Computed properties of SrGeBr6 (Fm-3m)

SrGeBr6 was derived from SrGeF6 (Fm-3m) by replacing F by Br.

Method
r2SCAN: meta-GGA DFT, gave the structure
HSE06: hybrid DFT, relaxed for itself
PBEsol: plane-wave DFT, relaxed for itself

Computing times, on virtual CPUs of a shared AMD EPYC server
Method | k-points | One run
r2SCAN | 4×4×4 | 34 s on 1 CPU
PBEsol | 4×4×4 | 22 s on 1 CPU
r2SCAN+rVV10+SOC | 4×4×4 | 53 s on 2 CPUs
HSE06 | 2×2×2 | 49 s on 1 CPU
HISS | 2×2×2 | 89 s on 1 CPU
One run is the wall time to compute the 8-atom cell from scratch, at fixed geometry with those k-points, plus any analysis of its bands, orbitals and charges, which differs between methods. Semilocal runs correct the energies, forces and stresses of HSE06 and HISS for a coarse k-mesh, and a single run's time leaves them out.

A machine-learned potential finds that this structure, once disturbed, distorts and gains at least 104 meV per atom. The formation energy's elemental references include the Br2 molecule. The HSE06 k-mesh is coarse, which can put its gap about 0.05 eV off.

Structure
The crystal is cubic, Fm-3m (No. 225), with a = 11.019 Å. Its sites are Br 24e (0, 0, 0.2746); Ge 4b (0, 0, 1/2); Sr 4a (0, 0, 0). Sr has 6 Br at 3.03 Å; Ge has 6 Br at 2.48 Å.

Properties
Property | Method and value
Band gap (eV) | r2SCAN gives 0.63, HSE06 gives 1.35, PBEsol gives 0.22
Formation energy (eV/atom) | r2SCAN gives −1.146, HSE06 gives −1.041, PBEsol gives −1.038
Volume per atom (Å³) | r2SCAN gives 41.81, HSE06 gives 41.97, PBEsol gives 40.75
Bulk modulus (GPa) | HSE06 gives 19, PBEsol gives 20
Harmonic-mean electron mass (m_e) | r2SCAN gives 0.354, HSE06 gives 0.346

In r2SCAN the gap is direct; the valence edge is mainly Br p; the conduction edge is mainly Br p and Ge s. The hybrid HISS in a DFT program disagrees on the band gap, giving 1.88 eV.

Stability
At 0 K, r2SCAN finds it unstable, with imaginary vibration at the zone centre (down to 40i cm⁻¹).